Crystal record: Sr5SeS3Te (Cm)

This crystal was modelled from Sr5Se4Te (I4/m) by replacing 75% of the Se by S in an ordered pattern.

Our DFT code relaxed the cell in r2SCAN, with our DFT code's soft PAW datasets, plane waves to 500 eV, Gaussian smearing of 0.02 eV. That geometry also served for the hybrid HSE06 (VASP).

Computing times, on virtual CPUs of a shared AMD EPYC server
Method | k-points | One run
r2SCAN (our DFT code) | 5×5×5 | 2.9 min on 1 CPU
HSE06 (VASP) | 3×3×3 | not given
DD-r2SCANH (our DFT code) | 3×3×3 | 92 s on 2 CPUs
One run is the wall time to compute the 10-atom cell from scratch, at fixed geometry with those k-points, plus any analysis of its bands, orbitals and charges, which differs between methods. One run of DD-r2SCANH (our DFT code) leaves out the run for its permittivity.

Spin-orbit coupling is left out of the properties listed below, though the crystal holds Te. The formation energy's elemental references include the S8 molecule.

The crystal is monoclinic (Cm). Its primitive cell in JSON:
{"lattice_angstrom": [[-4.9266, 4.9248, 3.1298], [4.9266, -4.9248, 3.1298], [4.9102, 4.9084, -3.1298]], "species": ["S", "S", "S", "Se", "Sr", "Sr", "Sr", "Sr", "Sr", "Te"], "fractional": [[0.1038, 0.6988, 0.8026], [0.8977, 0.3012, 0.1989], [0.6973, 0.8975, 0.5948], [0.3013, 0.1041, 0.4054], [0.995, 0.997, 0.9921], [0.1831, 0.398, 0.581], [0.8138, 0.6086, 0.4225], [0.6133, 0.1878, 0.8011], [0.3945, 0.8088, 0.2033], [0.5002, 0.4981, 0.9983]]}

Property | Method and value
Band gap (eV) | r2SCAN gives 2.58, HSE06 gives 3.03
Formation energy (eV/atom) | r2SCAN gives −2.337
Volume per atom (Å³) | r2SCAN gives 30.27
Mean static permittivity | r2SCAN gives 11.8

In r2SCAN the gap is indirect; the valence edge is mainly Te p, S p and Se p; the conduction edge is mainly Sr d.

At 0 K, r2SCAN finds no imaginary vibration at the zone centre. Its r2SCAN energy of mixing from Sr5Se4Te and Sr5S4Te in the I4/m structure is +3 meV/atom.